Relaxed structures: HfZrO4

Biaxial strain was applied to HfZrO4 in the (010) plane. Positive strain is tensile. Indices refer to the conventional cell of the ordered crystal (Pc). The atoms and the rest of the lattice relaxed, so that the only stress is the imposed one.

HfZrO4 (Pc), relaxed in r2SCAN (our DFT code):
{"group": "Pc", "cell": {"a": 5.134, "b": 5.204, "c": 5.312, "beta": 99.43}, "sites": [["Hf", "2a", 0.7231, 0.2921, 0.292], ["O", "2a", 0.0685, 0.0852, 0.3424], ["O", "2a", 0.4506, 0.4922, 0.979], ["O", "2a", 0.5531, 0.0072, 0.0225], ["O", "2a", 0.9293, 0.4181, 0.6541], ["Zr", "2a", 0.2754, 0.2082, 0.71]]}

HfZrO4 (Pc), relaxed in vdW-DF2 (SIESTA):
{"group": "Pc", "cell": {"a": 5.26, "b": 5.275, "c": 5.478, "beta": 99.1}, "sites": [["Hf", "2a", 0.7268, 0.2909, 0.2908], ["O", "2a", 0.0612, 0.0697, 0.356], ["O", "2a", 0.4524, 0.4961, 0.9711], ["O", "2a", 0.5512, 0.0071, 0.0299], ["O", "2a", 0.935, 0.4343, 0.6406], ["Zr", "2a", 0.2733, 0.21, 0.7117]]}

HfZrO4 (Pc), -0.5% biaxial strain in the (010) plane, relaxed in r2SCAN (our DFT code):
{"group": "Pc", "cell": {"a": 5.108, "b": 5.225, "c": 5.286, "beta": 99.43}, "sites": [["Hf", "2a", 0.7225, 0.2921, 0.2919], ["O", "2a", 0.0713, 0.0911, 0.3372], ["O", "2a", 0.4495, 0.4913, 0.9804], ["O", "2a", 0.5542, 0.0079, 0.0211], ["O", "2a", 0.9265, 0.4121, 0.6594], ["Zr", "2a", 0.2759, 0.2081, 0.7101]]}

HfZrO4 (Pc), -0.5% biaxial strain in the (010) plane, relaxed in PBEsol (our DFT code):
{"group": "Pc", "cell": {"a": 5.086, "b": 5.215, "c": 5.256, "beta": 99.6}, "sites": [["Hf", "2a", 0.7216, 0.2931, 0.2919], ["O", "2a", 0.0726, 0.094, 0.3345], ["O", "2a", 0.4482, 0.4909, 0.9816], ["O", "2a", 0.5549, 0.0083, 0.0196], ["O", "2a", 0.9258, 0.4087, 0.6625], ["Zr", "2a", 0.2768, 0.2069, 0.7098]]}

HfZrO4 (Pc), -0.5% biaxial strain in the (010) plane, relaxed in vdW-DF2 (SIESTA):
{"group": "Pc", "cell": {"a": 5.232, "b": 5.299, "c": 5.449, "beta": 99.1}, "sites": [["Hf", "2a", 0.7258, 0.2912, 0.2908], ["O", "2a", 0.0636, 0.0751, 0.3511], ["O", "2a", 0.4514, 0.4947, 0.9736], ["O", "2a", 0.5525, 0.0074, 0.0278], ["O", "2a", 0.9329, 0.4291, 0.6451], ["Zr", "2a", 0.2739, 0.2096, 0.7116]]}

HfZrO4 (Pc), +0.5% biaxial strain in the (010) plane, relaxed in r2SCAN (our DFT code):
{"group": "Pc", "cell": {"a": 5.16, "b": 5.181, "c": 5.339, "beta": 99.43}, "sites": [["Hf", "2a", 0.7238, 0.2919, 0.292], ["O", "2a", 0.0654, 0.0787, 0.3482], ["O", "2a", 0.4519, 0.4931, 0.9774], ["O", "2a", 0.5519, 0.0063, 0.0241], ["O", "2a", 0.9322, 0.4246, 0.6484], ["Zr", "2a", 0.2748, 0.2084, 0.7099]]}

HfZrO4 (Pc), +0.5% biaxial strain in the (010) plane, relaxed in PBEsol (our DFT code):
{"group": "Pc", "cell": {"a": 5.137, "b": 5.173, "c": 5.309, "beta": 99.6}, "sites": [["Hf", "2a", 0.7227, 0.2931, 0.2921], ["O", "2a", 0.0671, 0.0826, 0.3446], ["O", "2a", 0.4506, 0.4925, 0.9792], ["O", "2a", 0.5525, 0.0068, 0.0221], ["O", "2a", 0.9312, 0.4201, 0.6524], ["Zr", "2a", 0.2759, 0.2071, 0.7096]]}

HfZrO4 (Pc), +0.5% biaxial strain in the (010) plane, relaxed in vdW-DF2 (SIESTA):
{"group": "Pc", "cell": {"a": 5.285, "b": 5.255, "c": 5.504, "beta": 99.1}, "sites": [["Hf", "2a", 0.7277, 0.2904, 0.2908], ["O", "2a", 0.0598, 0.066, 0.3595], ["O", "2a", 0.4532, 0.4972, 0.9685], ["O", "2a", 0.5502, 0.0067, 0.0322], ["O", "2a", 0.9363, 0.438, 0.6372], ["Zr", "2a", 0.2727, 0.2104, 0.7117]]}

HfZrO4 (Pc), +1% biaxial strain in the (010) plane, relaxed in r2SCAN (our DFT code):
{"group": "Pc", "cell": {"a": 5.185, "b": 5.158, "c": 5.366, "beta": 99.43}, "sites": [["Hf", "2a", 0.7246, 0.2917, 0.292], ["O", "2a", 0.0628, 0.0728, 0.3533], ["O", "2a", 0.453, 0.4941, 0.9757], ["O", "2a", 0.5507, 0.0055, 0.0258], ["O", "2a", 0.9347, 0.4304, 0.6433], ["Zr", "2a", 0.2742, 0.2087, 0.7099]]}

HfZrO4 (Pc), +1% biaxial strain in the (010) plane, relaxed in PBEsol (our DFT code):
{"group": "Pc", "cell": {"a": 5.163, "b": 5.151, "c": 5.335, "beta": 99.6}, "sites": [["Hf", "2a", 0.7234, 0.2929, 0.2921], ["O", "2a", 0.0643, 0.0766, 0.3498], ["O", "2a", 0.452, 0.4933, 0.9779], ["O", "2a", 0.5512, 0.0061, 0.0235], ["O", "2a", 0.9339, 0.4261, 0.6472], ["Zr", "2a", 0.2753, 0.2073, 0.7096]]}

HfZrO4 (Pc), +1% biaxial strain in the (010) plane, relaxed in vdW-DF2 (SIESTA):
{"group": "Pc", "cell": {"a": 5.311, "b": 5.234, "c": 5.531, "beta": 99.1}, "sites": [["Hf", "2a", 0.7287, 0.2901, 0.2907], ["O", "2a", 0.0587, 0.0626, 0.3625], ["O", "2a", 0.4538, 0.4983, 0.9656], ["O", "2a", 0.5494, 0.0065, 0.035], ["O", "2a", 0.9373, 0.4412, 0.6343], ["Zr", "2a", 0.2721, 0.2108, 0.7118]]}

HfZrO4 (Pc), +1% biaxial strain in the (010) plane, other dimensions held, relaxed in r2SCAN (our DFT code):
{"group": "Pc", "cell": {"a": 5.185, "b": 5.204, "c": 5.366, "beta": 99.43}, "sites": [["Hf", "2a", 0.7245, 0.2924, 0.2918], ["O", "2a", 0.064, 0.0758, 0.351], ["O", "2a", 0.4533, 0.4934, 0.9755], ["O", "2a", 0.5503, 0.0061, 0.0259], ["O", "2a", 0.9336, 0.4273, 0.6456], ["Zr", "2a", 0.2743, 0.208, 0.7101]]}

HfZrO4 (Pc), +1% biaxial strain in the (010) plane, other dimensions held, relaxed in PBEsol (our DFT code):
{"group": "Pc", "cell": {"a": 5.163, "b": 5.194, "c": 5.335, "beta": 99.6}, "sites": [["Hf", "2a", 0.7234, 0.2935, 0.2919], ["O", "2a", 0.0652, 0.079, 0.348], ["O", "2a", 0.4523, 0.4927, 0.9776], ["O", "2a", 0.5508, 0.0065, 0.0237], ["O", "2a", 0.933, 0.4236, 0.649], ["Zr", "2a", 0.2753, 0.2067, 0.7098]]}

HfZrO4 (Pc), +1% biaxial strain in the (010) plane, other dimensions held, relaxed in vdW-DF2 (SIESTA):
{"group": "Pc", "cell": {"a": 5.311, "b": 5.276, "c": 5.531, "beta": 99.1}, "sites": [["Hf", "2a", 0.7287, 0.2911, 0.2903], ["O", "2a", 0.0595, 0.0652, 0.3607], ["O", "2a", 0.4543, 0.4977, 0.9654], ["O", "2a", 0.5488, 0.0072, 0.0352], ["O", "2a", 0.9365, 0.4386, 0.6363], ["Zr", "2a", 0.2723, 0.2099, 0.7121]]}
